NiRu7 (Fm-3m)

This crystal was built from IrCo7 (Fm-3m) by replacing Co by Ru, then replacing Ir by Ni.

The geometry is from r2SCAN (VASP, 450 eV cutoff) under symmetry constraints. Single-point runs followed with the hybrid HSE06 (VASP) and RPA@r2SCAN (VASP).

Computing times, on virtual CPUs of a shared AMD EPYC server
Method | k-points | One run
r2SCAN (VASP) | 8×8×8 | not given
r2SCAN (GPAW) | 8×8×8 | 2.7 min on 8 CPUs
revTPSS (VASP) | 8×8×8 | not given
MS0 (VASP) | 8×8×8 | not given
HSE06 (VASP) | 6×6×6 | not given
RPA@r2SCAN (VASP) | n/a | not given
PBEsol+DMFT (w2dynamics) | 14×14×14 | not given
One run is the wall time to compute the 8-atom cell from scratch, at fixed geometry with those k-points, plus any analysis of its bands, orbitals and charges, which differs between methods. HSE06 (VASP) takes its exact exchange from every second k-point along each axis. The RPA's time for a cell covers about twenty starts of its program, on the primitive cell and several k-meshes, which count as one run. DMFT's k-points and times are for primitive cells, which can have fewer atoms, and one run covers its bands and all the iterations of its loop.

The properties listed below are for a state with no moment on Ni. The RPA's numerical error is about 5 meV per atom in a crystal with a clear gap and 15 in one without, or at times three times that, so it doesn't resolve smaller differences. Its formation energies count from magnetic elements whose own energies can be 0.1 to 0.2 eV per atom off. HSE06 tends to make a metal's bands too wide and its moments too large, so a GGA is often nearer to measurement. The density of states is a broadened average over interpolated bands, and can be 20% or more from the value at the Fermi level itself.

data_NiRu7
_symmetry_space_group_name_H-M 'Fm-3m'
_symmetry_Int_Tables_number 225
_cell_length_a 7.517
_cell_length_b 7.517
_cell_length_c 7.517
_cell_angle_alpha 90
_cell_angle_beta 90
_cell_angle_gamma 90
loop_
_atom_site_label
_atom_site_fract_x
_atom_site_fract_y
_atom_site_fract_z
Ru1 0 0 0
Ru2 0 0.25 0.25
Ni1 0 0 0.5

Formation energy (eV/atom): r2SCAN gives 0.163, RPA@r2SCAN gives 0.151
Volume per atom (Å³): r2SCAN gives 13.28
Density of states at E_F (states/eV per atom): r2SCAN gives 0.87, HSE06 gives 0.60

It has no band gap in r2SCAN, and the states at the Fermi level are mainly Ru d. It has none in HSE06 either. Dynamical mean-field theory (PBEsol+DMFT in w2dynamics; U = 8.5 eV and J = 0.93 eV on Ni d; U = 4.7 eV and J = 0.62 eV on Ru d) describes the paramagnet at 600 K. Such results depend on U and J. The paramagnet is a Fermi liquid. It has a mass enhancement of 1.3 and no large unscreened d moment.

At 0 K, the machine-learned potential SevenNet-0 finds it unstable, with imaginary vibration at the zone centre (down to 102i cm⁻¹). In r2SCAN it is unstable against its elements.